Relaxed structures: Sc5Pd2Au

In Sc5Pd2Au, one Sc atom in 20 (12-fold site) was replaced by Zr or Hf. All runs used one cell of 32 atoms, in which the atoms and the lattice relaxed.

Sc5Pd2Au (I4/mcm), relaxed in HSE06:
{"group": "I4/mcm", "cell": {"a": 7.315, "c": 12.171}, "sites": [["Au", "4a", 0, 0, 0.25], ["Pd", "8h", 0.1383, 0.3617, 0], ["Sc", "4c", 0, 0, 0], ["Sc", "16l", 0.1549, 0.3451, 0.3509]]}

Sc5Pd2Au (I4/mcm), relaxed in HSE12s:
{"group": "I4/mcm", "cell": {"a": 7.315, "c": 12.236}, "sites": [["Au", "4a", 0, 0, 0.25], ["Pd", "8h", 0.1386, 0.3614, 0], ["Sc", "4c", 0, 0, 0], ["Sc", "16l", 0.155, 0.345, 0.3512]]}

Zr substituting for Sc (12-fold site) in Sc5Pd2Au (I4/mcm), 1 in 20, relaxed in r2SCAN:
32
Lattice="-7.2574 -0.0046 0.0001 -0.0046 -7.2574 0.0001 -0.0001 -0.0001 12.2739" pbc="T T T"
Pd -6.262 -4.614 0.001
Pd -0.983 -2.631 0.001
Pd -4.63 -1.003 0.013
Sc -4.79 -6.117 1.809
Sc -1.143 -4.77 1.847
Sc -2.486 -1.159 1.808
Zr -6.111 -2.485 1.854
Au -3.631 -3.642 3.071
Au -0.011 0 3.071
Sc -2.485 -6.111 4.328
Sc -6.125 -4.775 4.302
Sc -1.144 -2.494 4.301
Sc -4.764 -1.137 4.331
Sc -0.011 -7.249 6.122
Pd -4.631 -6.261 6.138
Sc -3.622 -3.637 6.122
Pd -6.264 -2.638 6.119
Pd -2.63 -1 6.138
Pd -0.995 -4.621 6.15
Sc -4.784 -1.158 7.946
Sc -2.491 -6.118 7.97
Sc -6.101 -4.768 7.952
Sc -1.137 -2.47 7.952
Au -0.008 -7.251 9.197
Au -3.625 -3.634 9.197
Sc -4.792 -6.13 10.455
Sc -1.141 -4.768 10.46
Sc -6.107 -2.48 10.475
Sc -2.499 -1.161 10.455
Sc -0.022 -7.243 12.266
Pd -2.644 -6.27 12.27
Sc -3.616 -3.649 12.266

Zr substituting for Sc (12-fold site) in Sc5Pd2Au (I4/mcm), 1 in 20, relaxed in PBEsol:
32
Lattice="-7.2407 0.0019 0.0004 0.0019 -7.2407 0.0004 -0.0006 -0.0006 11.9981" pbc="T T T"
Pd -4.61 -0.988 0.014
Sc -4.776 -6.096 1.762
Sc -1.137 -4.758 1.79
Zr -6.09 -2.469 1.805
Sc -2.477 -1.157 1.762
Au -0.011 -7.239 3
Au -3.618 -3.632 3
Sc -2.47 -6.091 4.234
Sc -6.107 -4.756 4.213
Sc -1.137 -2.488 4.212
Sc -4.756 -1.135 4.235
Sc -0.003 -7.232 5.987
Pd -4.608 -6.247 5.997
Pd -0.985 -4.607 6.016
Sc -3.61 -3.624 5.987
Pd -6.253 -2.632 5.985
Pd -2.628 -0.988 5.996
Sc -2.481 -6.103 7.782
Sc -6.08 -4.751 7.768
Sc -1.132 -2.461 7.768
Sc -4.773 -1.152 7.759
Au -0.002 -7.233 8.992
Au -3.612 -3.623 8.992
Sc -4.781 -6.112 10.234
Sc -1.138 -4.76 10.229
Sc -6.087 -2.466 10.248
Sc -2.493 -1.161 10.233
Sc -0.018 -7.229 11.995
Pd -2.636 -6.257 11.995
Pd -6.255 -4.593 11.996
Sc -3.608 -3.639 11.995
Pd -0.974 -2.635 11.996

Zr substituting for Sc (12-fold site) in Sc5Pd2Au (I4/mcm), 1 in 20, relaxed in HSE06:
32
Lattice="-7.3046 -0.0096 -0.0003 -0.0096 -7.3046 -0.0003 0.0006 0.0006 12.2031" pbc="T T T"
Pd -6.296 -4.654 0.008
Pd -0.997 -2.639 0.009
Pd -4.671 -1.024 0.016
Sc -4.799 -6.172 1.8
Sc -1.145 -4.792 1.841
Sc -2.515 -1.142 1.8
Zr -6.169 -2.521 1.857
Au -3.671 -3.661 3.05
Au -0.004 -0.014 3.05
Sc -2.522 -6.17 4.302
Sc -6.188 -4.808 4.267
Sc -1.151 -2.531 4.267
Sc -4.773 -1.126 4.299
Sc -0.017 -7.299 6.098
Pd -4.674 -6.296 6.109
Pd -1.01 -4.658 6.116
Sc -3.651 -3.665 6.098
Pd -6.299 -2.652 6.063
Pd -2.639 -1.017 6.11
Sc -2.53 -6.177 7.947
Sc -6.165 -4.776 7.919
Sc -1.119 -2.508 7.919
Sc -4.797 -1.149 7.916
Au -0.011 -7.295 9.145
Au -3.647 -3.659 9.145
Sc -4.806 -6.19 10.373
Sc -1.125 -4.773 10.386
Sc -6.168 -2.521 10.4
Sc -2.533 -1.149 10.373
Sc -0.019 -7.293 12.185
Pd -2.658 -6.306 12.187
Sc -3.645 -3.666 12.185

Hf substituting for Sc (12-fold site) in Sc5Pd2Au (I4/mcm), 1 in 20, relaxed in r2SCAN:
32
Lattice="-7.2563 -0.0077 -0.0022 -0.0077 -7.2563 -0.0022 0.0035 0.0035 12.2536" pbc="T T T"
Sc -0.023 -7.243 0.003
Pd -6.258 -4.611 0.011
Sc -3.618 -3.647 0.003
Pd -0.979 -2.626 0.013
Pd -4.639 -1.014 0.036
Sc -4.786 -6.118 1.808
Sc -1.143 -4.767 1.843
Hf -6.122 -2.498 1.83
Sc -2.486 -1.154 1.81
Au -3.656 -3.626 3.051
Au -7.25 -0.032 3.051
Sc -2.487 -6.111 4.309
Sc -6.129 -4.766 4.279
Sc -1.134 -2.497 4.282
Sc -4.767 -1.142 4.311
Sc -0.011 -7.244 6.105
Pd -4.632 -6.258 6.115
Pd -0.995 -4.619 6.134
Sc -3.62 -3.635 6.105
Pd -6.262 -2.637 6.116
Pd -2.626 -1 6.117
Sc -2.492 -6.117 7.95
Sc -6.099 -4.77 7.935
Sc -1.138 -2.467 7.937
Sc -4.777 -1.153 7.928
Au -0.008 -7.246 9.183
Au -3.622 -3.633 9.183
Sc -4.788 -6.127 10.439
Sc -1.139 -4.764 10.444
Sc -2.495 -1.156 10.441
Sc -6.101 -2.477 10.457
Pd -2.645 -6.269 12.249

Hf substituting for Sc (12-fold site) in Sc5Pd2Au (I4/mcm), 1 in 20, relaxed in PBEsol:
32
Lattice="-7.2369 -0.0032 -0.0019 -0.0032 -7.2369 -0.0019 0.003 0.003 11.9952" pbc="T T T"
Sc -0.019 -7.226 0.003
Pd -2.64 -6.257 -0.002
Pd -6.249 -4.593 0.003
Sc -3.609 -3.636 0.003
Pd -0.972 -2.629 0.005
Pd -4.614 -0.997 0.034
Sc -4.772 -6.093 1.765
Sc -1.138 -4.755 1.789
Hf -6.1 -2.483 1.782
Sc -2.473 -1.152 1.766
Au -3.642 -3.615 2.988
Au -7.232 -0.025 2.988
Sc -2.471 -6.087 4.224
Sc -6.111 -4.749 4.2
Sc -1.129 -2.491 4.202
Sc -4.757 -1.14 4.225
Sc -0.005 -7.226 5.981
Pd -4.609 -6.243 5.982
Pd -0.986 -4.603 6.012
Sc -3.609 -3.622 5.981
Pd -6.25 -2.633 5.993
Pd -2.623 -0.989 5.984
Sc -2.484 -6.101 7.774
Sc -6.077 -4.755 7.765
Sc -1.135 -2.457 7.767
Sc -4.765 -1.148 7.753
Au -0.004 -7.227 8.99
Au -3.61 -3.621 8.99
Sc -4.775 -6.108 10.231
Sc -1.139 -4.755 10.226
Sc -6.081 -2.464 10.243
Sc -2.488 -1.155 10.232

Hf substituting for Sc (12-fold site) in Sc5Pd2Au (I4/mcm), 1 in 20, relaxed in HSE06:
32
Lattice="-7.3044 -0.0082 -0.0021 -0.0082 -7.3044 -0.0021 0.0034 0.0034 12.1899" pbc="T T T"
Pd -6.291 -4.649 0.014
Pd -0.993 -2.635 0.016
Pd -4.68 -1.032 0.031
Sc -4.793 -6.173 1.801
Sc -1.142 -4.79 1.835
Hf -6.176 -2.528 1.838
Sc -2.516 -1.136 1.803
Au -3.689 -3.647 3.034
Au -7.295 -0.041 3.034
Sc -2.52 -6.169 4.286
Sc -6.19 -4.797 4.251
Sc -1.14 -2.533 4.253
Sc -4.774 -1.126 4.286
Sc -0.012 -7.296 6.088
Pd -4.671 -6.29 6.094
Pd -1.01 -4.658 6.104
Sc -3.648 -3.66 6.088
Pd -6.297 -2.649 6.067
Pd -2.633 -1.015 6.096
Sc -2.528 -6.176 7.933
Sc -6.162 -4.775 7.909
Sc -1.118 -2.506 7.911
Sc -4.791 -1.143 7.904
Au -0.009 -7.293 9.135
Au -3.645 -3.657 9.135
Sc -4.801 -6.187 10.363
Sc -1.122 -4.77 10.374
Sc -6.163 -2.515 10.386
Sc -2.53 -1.145 10.365
Sc -0.014 -7.29 12.182
Pd -2.656 -6.305 12.172
Sc -3.642 -3.662 12.182

Hf substituting for Sc (12-fold site) in Sc5Pd2Au (I4/mcm), 1 in 20, relaxed in HSE12s:
32
Lattice="-7.3053 -0.0081 -0.0017 -0.0081 -7.3053 -0.0017 0.0026 0.0026 12.2468" pbc="T T T"
Pd -6.292 -4.652 0.014
Pd -0.995 -2.635 0.015
Pd -4.681 -1.032 0.03
Sc -4.796 -6.174 1.808
Sc -1.141 -4.789 1.844
Hf -6.178 -2.529 1.839
Sc -2.517 -1.139 1.81
Au -3.686 -3.648 3.049
Au -7.297 -0.038 3.049
Sc -2.522 -6.17 4.309
Sc -6.188 -4.793 4.276
Sc -1.136 -2.531 4.277
Sc -4.779 -1.13 4.305
Sc -0.011 -7.296 6.115
Pd -4.673 -6.29 6.12
Pd -1.011 -4.659 6.133
Sc -3.648 -3.66 6.115
Pd -6.296 -2.647 6.1
Pd -2.633 -1.017 6.122
Sc -6.162 -4.778 7.942
Sc -1.122 -2.505 7.944
Sc -4.792 -1.143 7.939
Sc -2.529 -6.178 7.962
Au -0.009 -7.295 9.18
Au -3.646 -3.658 9.18
Sc -4.803 -6.187 10.418
Sc -1.126 -4.774 10.425
Sc -6.164 -2.515 10.439
Sc -2.53 -1.146 10.419
Sc -0.016 -7.292 12.243
Pd -2.655 -6.304 12.231
Sc -3.644 -3.664 12.243
